Relaxed structures: TiNbAlN

One point defect at a time was put into TiNbAlN: Nb-on-Al antisite (next to 6 Al and 6 Nb); Nb-on-Al antisite (next to 6 Al and 6 Ti); Ti vacancy. The perfect cell has 32 atoms. Its lattice was held, and the atoms relaxed.

A neutral Nb-on-Al antisite (next to 6 Al and 6 Nb) in TiNbAlN (P-6m2), 32-atom cell, relaxed in r2SCAN (doubtful: the cell, or its vacuum, may be too small for this result):
{"group": "P-6m2", "cell": {"a": 6.003, "c": 13.909}, "sites": [["Al", "1f", "2/3", "1/3", 0.5], ["Al", "3j", 0.0115, 0.5058, 0], ["Al", "3k", 0.1667, 0.3334, 0.5], ["N", "2h", "1/3", "2/3", 0.2624], ["N", "6n", 0.3354, 0.1677, 0.261], ["Nb", "1a", 0, 0, 0], ["Nb", "2i", "2/3", "1/3", 0.1635], ["Nb", "6n", 0.1673, 0.3345, 0.1673], ["Ti", "2g", 0, 0, 0.3405], ["Ti", "6n", 0.5006, 0.0011, 0.3414]]}

A neutral Nb-on-Al antisite (next to 6 Al and 6 Nb) in TiNbAlN (P-6m2), 32-atom cell, relaxed in PBEsol (doubtful: the cell, or its vacuum, may be too small for this result):
{"group": "P-6m2", "cell": {"a": 5.992, "c": 13.769}, "sites": [["Al", "1f", "2/3", "1/3", 0.5], ["Al", "3j", 0.0098, 0.5049, 0], ["Al", "3k", 0.1666, 0.3332, 0.5], ["N", "2h", "1/3", "2/3", 0.2616], ["N", "6n", 0.3356, 0.1678, 0.2603], ["Nb", "1a", 0, 0, 0], ["Nb", "2i", "2/3", "1/3", 0.1647], ["Nb", "6n", 0.167, 0.3341, 0.168], ["Ti", "2g", 0, 0, 0.3394], ["Ti", "6n", 0.5005, 0.001, 0.3404]]}

A neutral Nb-on-Al antisite (next to 6 Al and 6 Ti) in TiNbAlN (P-6m2), 32-atom cell, relaxed in r2SCAN (doubtful: the cell, or its vacuum, may be too small for this result):
{"group": "P-6m2", "cell": {"a": 6.003, "c": 13.909}, "sites": [["Al", "1a", 0, 0, 0], ["Al", "3j", 0.5002, 0.0004, 0], ["Al", "3k", 0.1736, 0.3473, 0.5], ["N", "2h", "1/3", "2/3", 0.2555], ["N", "6n", 0.3303, 0.1651, 0.258], ["Nb", "1f", "2/3", "1/3", 0.5], ["Nb", "2i", "2/3", "1/3", 0.1619], ["Nb", "6n", 0.166, 0.332, 0.1613], ["Ti", "2g", 0, 0, 0.3423], ["Ti", "6n", 0.0002, 0.5001, 0.3361]]}

A neutral Nb-on-Al antisite (next to 6 Al and 6 Ti) in TiNbAlN (P-6m2), 32-atom cell, relaxed in PBEsol (doubtful: the cell, or its vacuum, may be too small for this result):
{"group": "P-6m2", "cell": {"a": 5.992, "c": 13.769}, "sites": [["Al", "1a", 0, 0, 0], ["Al", "3j", 0.5003, 0.0005, 0], ["Al", "3k", 0.1719, 0.3438, 0.5], ["N", "2h", "1/3", "2/3", 0.2556], ["N", "6n", 0.3306, 0.1653, 0.2573], ["Nb", "1f", "2/3", "1/3", 0.5], ["Nb", "2i", "2/3", "1/3", 0.163], ["Nb", "6n", 0.1662, 0.3323, 0.1624], ["Ti", "2g", 0, 0, 0.3401], ["Ti", "6n", 0.5003, 0.0006, 0.3353]]}

A neutral Ti vacancy in TiNbAlN (P-6m2), 32-atom cell, relaxed in r2SCAN:
{"group": "P3m1", "cell": {"a": 6.003, "c": 13.909}, "sites": [["Al", "1a", 0, 0, 0.0012], ["Al", "1c", "2/3", "1/3", 0.4984], ["Al", "3d", 0.004, 0.502, 0.0008], ["Al", "3d", 0.1641, 0.3281, 0.4992], ["N", "1b", "1/3", "2/3", 0.2613], ["N", "1b", "1/3", "2/3", 0.7408], ["N", "3d", 0.3337, 0.1668, 0.7404], ["N", "3d", 0.3424, 0.1712, 0.2594], ["Nb", "1c", "2/3", "1/3", 0.1585], ["Nb", "1c", "2/3", "1/3", 0.8376], ["Nb", "3d", 0.1649, 0.3297, 0.1667], ["Nb", "3d", 0.1666, 0.3332, 0.8373], ["Ti", "1a", 0, 0, 0.6615], ["Ti", "3d", 0.0005, 0.5002, 0.6609], ["Ti", "3d", 0.5028, 0.0056, 0.3359]]}

A neutral Ti vacancy in TiNbAlN (P-6m2), 32-atom cell, relaxed in PBEsol:
{"group": "P3m1", "cell": {"a": 5.992, "c": 13.769}, "sites": [["Al", "1a", 0, 0, 0.001], ["Al", "1c", "2/3", "1/3", 0.4984], ["Al", "3d", 0.0038, 0.5019, 0.0006], ["Al", "3d", 0.1638, 0.3276, 0.4989], ["N", "1b", "1/3", "2/3", 0.2604], ["N", "1b", "1/3", "2/3", 0.7415], ["N", "3d", 0.3338, 0.1669, 0.7411], ["N", "3d", 0.3402, 0.1701, 0.2593], ["Nb", "1c", "2/3", "1/3", 0.1592], ["Nb", "1c", "2/3", "1/3", 0.8366], ["Nb", "3d", 0.1649, 0.3298, 0.1674], ["Nb", "3d", 0.1666, 0.3332, 0.8363], ["Ti", "1a", 0, 0, 0.6624], ["Ti", "3d", 0.0004, 0.5002, 0.6617], ["Ti", "3d", 0.5029, 0.0057, 0.3353]]}
